Relaxed structures: Au7Ag2

In Au7Ag2, one Au atom in 21 (next to 6 Ag and 6 Au) was replaced by Zn or Cd. All runs used one cell of 27 atoms, in which the atoms and the lattice relaxed.

Zn substituting for Au (next to 6 Ag and 6 Au) in Au7Ag2 (P-31m), 1 in 21, relaxed in r2SCAN:
{"group": "R-3m", "cell": {"a": 8.656, "c": 21.672}, "sites": [["Ag", "18f", 0, 0.3318, 0], ["Au", "6c", 0, 0, 0.3329], ["Au", "18h", 0.11, 0.22, 0.8924], ["Au", "18h", 0.1109, 0.2217, 0.2224], ["Au", "18h", 0.1111, 0.5555, 0.2232], ["Zn", "3a", 0, 0, 0]]}

Zn substituting for Au (next to 6 Ag and 6 Au) in Au7Ag2 (P-31m), 1 in 21, relaxed in PBEsol:
{"group": "R-3m", "cell": {"a": 8.582, "c": 21.358}, "sites": [["Ag", "18f", 0, 0.3316, 0], ["Au", "6c", 0, 0, 0.333], ["Au", "18h", 0.1102, 0.2203, 0.8916], ["Au", "18h", 0.111, 0.2219, 0.2224], ["Au", "18h", 0.1111, 0.5555, 0.223], ["Zn", "3a", 0, 0, 0]]}

Zn substituting for Au (next to 6 Ag and 6 Au) in Au7Ag2 (P-31m), 1 in 21, relaxed in HSE06:
{"group": "R-3m", "cell": {"a": 8.673, "c": 21.716}, "sites": [["Ag", "18f", 0, 0.332, 0], ["Au", "6c", 0, 0, 0.3329], ["Au", "18h", 0.1101, 0.2202, 0.8915], ["Au", "18h", 0.1108, 0.2216, 0.2223], ["Au", "18h", 0.111, 0.222, 0.5563], ["Zn", "3a", 0, 0, 0]]}

Cd substituting for Au (next to 6 Ag and 6 Au) in Au7Ag2 (P-31m), 1 in 21, relaxed in r2SCAN:
{"group": "R-3m", "cell": {"a": 8.676, "c": 21.796}, "sites": [["Ag", "18f", 0, 0.3347, 0], ["Au", "6c", 0, 0, 0.3332], ["Au", "18h", 0.1106, 0.5553, 0.5571], ["Au", "18h", 0.1109, 0.5554, 0.2233], ["Au", "18h", 0.1111, 0.2221, 0.2228], ["Cd", "3a", 0, 0, 0]]}

Cd substituting for Au (next to 6 Ag and 6 Au) in Au7Ag2 (P-31m), 1 in 21, relaxed in PBEsol:
{"group": "R-3m", "cell": {"a": 8.6, "c": 21.479}, "sites": [["Ag", "18f", 0, 0.3345, 0], ["Au", "6c", 0, 0, 0.3332], ["Au", "18h", 0.1106, 0.5553, 0.5566], ["Au", "18h", 0.1109, 0.5555, 0.223], ["Au", "18h", 0.1111, 0.5556, 0.8894], ["Cd", "3a", 0, 0, 0]]}

Cd substituting for Au (next to 6 Ag and 6 Au) in Au7Ag2 (P-31m), 1 in 21, relaxed in HSE06:
{"group": "R-3m", "cell": {"a": 8.693, "c": 21.833}, "sites": [["Ag", "18f", 0, 0.3348, 0], ["Au", "6c", 0, 0, 0.3332], ["Au", "18h", 0.1108, 0.5554, 0.5565], ["Au", "18h", 0.111, 0.2219, 0.2225], ["Au", "18h", 0.1111, 0.2222, 0.5563], ["Cd", "3a", 0, 0, 0]]}
